As2GaN3 (Pm)

As2GaN3 was derived from In2GaN3 (Pm; itself made from InN by substitution) by replacing In by As.

Method
We optimised the atoms and lattice with plane-wave PBEsol in VASP, keeping the symmetry. For comparison we relaxed it with the machine-learned potential PET-MAD-S 1.6.

Computing times, on virtual CPUs of a shared server
Method | k-points | One run
PBEsol (VASP) | 5×9×4 | 2.8 min on 2 CPUs
r2SCAN (VASP) | 5×9×4 | 3.6 min on 4 CPUs
HSEsol (VASP) | 3×5×2 | 6.3 min on 12 CPUs
PET-MAD-S 1.6 | n/a | under 1 s on 1 CPU
One run is the wall time to compute the 12-atom cell from scratch, at fixed geometry with those k-points, plus any analysis of its bands, orbitals and charges, which differs between methods.

An atom moved by 1.4 Å as the cell relaxed, so its bonds may not be those that it was built with. The cell's proportions changed by 74% as it relaxed. The density of states is a broadened average over interpolated bands, and can be 20% or more from the value at the Fermi level itself.

Properties
Method | Formation energy (eV/atom) | Volume per atom (Å³) | Bulk modulus (GPa) | Density of states within 0.4 eV of E_F (states/eV per atom)
PBEsol | 0.216 | 13.46 | n/a | 0.13
PET-MAD-S 1.6 | 0.229 | 14.14 | 48 | n/a

It has no band gap in PBEsol, and the states at the Fermi level are mainly N p and As p.

Stability
At 0 K, PET-MAD-S 1.6 finds no imaginary vibration in a supercell of 24 atoms. In PBEsol it is unstable against its elements.

Structure
The crystal is monoclinic (Pm). Its primitive cell in extended XYZ format, in Å:
12
Lattice="0 5.3178 -1.3755 3.0804 0 0 0 1.908 -10.3558" pbc="T T T"
N 0 1.454 -3.407
N 0 2.665 -6.556
N 0 4.672 -9.299
N 1.54 4.153 -4.171
N 1.54 5.4 -6.824
N 1.54 2.265 -9.32
Ga 0 3.079 -4.55
Ga 0 4.421 -7.432
As 0 4.907 -1.375
As 1.54 3.979 -10.308
As 1.54 5.747 -5.041
As 1.54 1.566 -7.282